Relaxed structures: AlP

Films of AlP with (10-10) faces were cut to different thicknesses. Each has the bulk's composition, and bare surfaces. The in-plane lattice was held at the bulk's, and all atoms relaxed.

AlP (P63mc), relaxed in LDA (VASP):
{"group": "P6_3mc", "cell": {"a": 3.841, "c": 6.309}, "sites": [["Al", "2b", "1/3", "2/3", 0.0007], ["P", "2b", "1/3", "2/3", 0.3753]]}

The (10-10) surface of AlP (P63mc), 6.6 Å film, relaxed in LDA (VASP):
8
Lattice="3.8409 0 0 0 6.3094 0 0 0 17.4305" pbc="T T F"
P 1.92 3.92 6.296
Al 1.92 6.046 7.043
Al 0 3.315 7.49
P 0 0.902 7.63
P 0 4.057 9.801
Al 0 0.16 9.94
Al 1.92 2.892 10.387
P 1.92 0.766 11.135

The (10-10) surface of AlP (P63mc), 10.0 Å film, relaxed in LDA (VASP):
12
Lattice="3.8409 0 0 0 6.3094 0 0 0 20.7534" pbc="T T F"
P 1.92 3.876 6.295
Al 1.92 5.999 7.027
Al 0 3.289 7.506
P 0 0.874 7.607
P 0 4.009 9.785
Al 0 0.073 9.864
Al 1.92 3.228 10.889
P 1.92 0.854 10.969
P 1.92 4.029 13.147
Al 1.92 0.135 13.247
Al 0 2.844 13.727
P 0 0.721 14.458

The (10-10) surface of AlP (P63mc), 13.3 Å film, relaxed in LDA (VASP):
16
Lattice="3.8409 0 0 0 6.3094 0 0 0 24.0763" pbc="T T F"
P 1.92 3.855 6.294
Al 1.92 5.979 7.019
Al 0 3.274 7.51
P 0 0.857 7.601
P 0 3.984 9.789
Al 0 0.041 9.851
P 1.92 0.848 10.941
Al 1.92 3.219 10.909
P 1.92 4.003 13.135
Al 1.92 0.064 13.168
Al 0 3.195 14.225
P 0 0.83 14.287
P 0 4.011 16.475
Al 0 0.12 16.566
Al 1.92 2.824 17.057
P 1.92 0.7 17.782

The (10-10) surface of AlP (P63mc), 16.6 Å film, relaxed in LDA (VASP):
20
Lattice="3.8409 0 0 0 6.3094 0 0 0 27.3991" pbc="T T F"
P 1.92 3.843 6.293
Al 1.92 5.968 7.016
Al 0 3.264 7.509
P 0 0.846 7.598
Al 0 0.028 9.847
P 0 3.972 9.788
P 1.92 0.839 10.936
Al 1.92 3.211 10.912
P 1.92 3.985 13.139
Al 1.92 0.039 13.154
Al 0 3.193 14.245
P 0 0.83 14.26
Al 0 0.057 16.487
P 0 3.994 16.463
P 1.92 0.817 17.611
Al 1.92 3.183 17.552
P 1.92 4 19.802
Al 1.92 0.109 19.89
Al 0 2.813 20.383
P 0 0.689 21.106
